Relaxed structures: CdPbSSe

Films of CdPbSSe with (11-20) faces were cut to different thicknesses. Each has the bulk's composition, and bare surfaces. The in-plane lattice was held at the bulk's, and all atoms relaxed.

The (11-20) surface of CdPbSSe (R3m), 8.1 Å film, relaxed in PBEsol (VASP):
16
Lattice="7.0448 -0.0015 0 -2.3567 6.6545 0 0 0 19.1008" pbc="T T F"
Se -0.995 2.945 6.085
S 3.372 0.163 6.336
Pb 3.403 5.172 6.32
Cd 1.242 1.687 6.924
Cd -0.057 4.885 7.547
S 2.305 3.621 8.197
Pb 4.631 1.704 8.256
Se -2.194 6.436 8.403
Se -1.016 3.109 10.698
Pb 3.453 5.031 10.845
S 3.483 0.294 10.904
Cd 1.122 1.558 11.554
Cd 0.064 5.015 12.177
Pb 4.581 1.845 12.78
S 2.193 3.49 12.765
Se -2.173 6.272 13.015
